Computed properties of Cd3Nb2O8 (C2/m)

Cd3Nb2O8 was modelled from Mg3Nb2O8 (C2/m) by replacing Mg by Cd.

The geometry is from r2SCAN (our DFT code, 500 eV cutoff) under symmetry constraints. Single-point runs followed with the hybrid HSE06 (VASP). Values from PBEsol (our DFT code) and the machine-learned potential MACE-MPA-0 follow a separate relaxation.

Computing times, on virtual CPUs of a shared AMD EPYC server
Method | k-points | One run
r2SCAN (our DFT code) | 5×5×5 | 1.8 min on 1 CPU
PBEsol (our DFT code) | 5×5×5 | 39 s on 1 CPU
r2SCAN+D3(BJ)-ATM (our DFT code) | 5×5×5 | 98 s on 2 CPUs
mTASK (VASP) | 5×5×5 | not given
HSE06 (VASP) | 3×3×3 | not given
DD-RSH-CAM (our DFT code) | 3×3×3 | 97 s on 1 CPU
HSE06+BSE (VASP) | 4×4×5 | not given
MACE-MPA-0 | n/a | under 1 s on 1 CPU
One run is the wall time to compute the 13-atom cell from scratch, at fixed geometry with those k-points, plus any analysis of its bands, orbitals and charges, which differs between methods. One run of DD-RSH-CAM (our DFT code) leaves out the run for its permittivity. The time of a method with +BSE in its name includes its semilocal bands and screening, but not the run whose gap it borrows.

data_Cd3Nb2O8
_symmetry_space_group_name_H-M 'C2/m'
_symmetry_Int_Tables_number 12
_cell_length_a 10.825
_cell_length_b 6.564
_cell_length_c 5.618
_cell_angle_alpha 90
_cell_angle_beta 111.12
_cell_angle_gamma 90
loop_
_atom_site_label
_atom_site_fract_x
_atom_site_fract_y
_atom_site_fract_z
O1 0.1237 0 0.7419
O2 0.375 0 0.2105
O3 0.1226 0.2691 0.242
Cd1 0 0 0
Cd2 0 0.2637 0.5
Nb1 0.687 0 0.1403

Nb has 4 O at 1.84 to 1.91 Å; Cd has 6 O at 2.29 to 2.33 Å.

At 0 K, r2SCAN finds no imaginary vibration at the zone centre.

Property | r2SCAN | HSE06 | PBEsol | MACE-MPA-0
Band gap (eV) | 3.56 | 4.58 | 2.93 | n/a
Formation energy (eV/atom) | −2.138 | n/a | −1.933 | −2.010
Volume per atom (Å³) | 14.32 | n/a | 14.18 | 15.18
Mean static permittivity | 9.3 | n/a | 9.9 | n/a
Bulk modulus (GPa) | n/a | n/a | 106 | 83
Harmonic-mean electron mass (m_e) | 0.689 | n/a | 0.669 | n/a
Harmonic-mean hole mass (m_e) | 2.03 | n/a | 1.98 | n/a
Mean electronic permittivity | 3.93 | n/a | 4.30 | n/a

In r2SCAN the gap is indirect; the valence edge is mainly O p; the conduction edge is mainly Cd s and O s. The hybrid DD-RSH-CAM in our DFT code disagrees on the band gap, giving 5.95 eV. Excitons were added by the Bethe-Salpeter equation (HSE06+BSE, in VASP), on PBEsol bands moved rigidly to the gap of HSE06. In tests, such excitons' binding energies lay up to 35% above those of published calculations. The ions are held still. In a polar crystal their screening weakens the real binding, at times severalfold if it is well under 1 eV. The equation's k-mesh and limited bands can put its refractive index 5% off, or 10% near the absorption edge. HSE06's gap is often 1 to 3 eV too narrow in a wide-gap crystal, and about 1 eV in a thin film, which puts the excitons too low by as much, and an index up to 15% too high. In HSE06+BSE, the lowest direct exciton's binding energy is 0.55 eV and the mean refractive index at 589 nm is 2.10. The binding energy counts from the smallest direct gap, and that exciton is dark or weak.